Monoclinic ZnPb3Sn2Te6 from first principles

This crystal was built from MgPb3Sn2Te6 (C2/m) by replacing Mg by Zn.

Structure relaxed by r2SCAN in our DFT code. Also run on that structure: the hybrid HSE06 (our DFT code) and the hybrid PBEsol0+SOC (our DFT code). Relaxed separately: PBEsol (our DFT code).

Computing times, on virtual CPUs of a shared AMD EPYC server
Method | k-points | One run
r2SCAN (our DFT code) | 7×4×7 | 2.8 min on 2 CPUs
r2SCAN (VASP) | 7×4×7 | not given
PBEsol (our DFT code) | 7×4×7 | 1.7 min on 2 CPUs
PBEsol0+SOC (our DFT code) | 4×2×4 | 5.6 min on 12 CPUs
HSE06 (our DFT code) | 7×4×7 | 1.7 min on 16 CPUs
One run is the wall time to compute the 12-atom cell from scratch, at fixed geometry with those k-points, plus any analysis of its bands, orbitals and charges, which differs between methods.

A machine-learned potential finds that this structure, once disturbed, distorts and gains at least 15 meV per atom. PBEsol0 is a global hybrid on PBEsol.

The crystal is monoclinic (C2/m). Its primitive cell in extended XYZ format, in Å:
12
Lattice="0 4.5254 0 -2.2399 0 8.7843 9.7807 -2.2627 -0.1256" pbc="T T T"
Zn -1.12 0 4.392
Sn 6.225 0 1.376
Sn 1.315 2.263 7.282
Te 1.547 0 5.096
Te 5.994 2.263 3.563
Te 3.143 0 0.718
Te 4.398 2.263 7.941
Te -0.546 2.263 2.34
Te 8.087 0 6.319
Pb 0 0 0
Pb 5.058 0 5.729
Pb 2.483 2.263 2.929

Zn has 6 Te at 2.76 to 3.11 Å; Sn has 6 Te at 3.12 to 3.20 Å.

Method | Band gap (eV) | Formation energy (eV/atom) | Volume per atom (Å³)
r2SCAN | 0.30 | −0.354 | 32.29
HSE06 | 0.50 | n/a | n/a
PBEsol | 0.00 | −0.284 | 30.79
PBEsol0+SOC | 0.73 | n/a | n/a

In r2SCAN the gap is indirect; the valence edge is mainly Te p and Sn s.

At 0 K, the machine-learned potential PET-OMAD-S finds it unstable, with imaginary vibration at the zone centre (down to 33i cm⁻¹).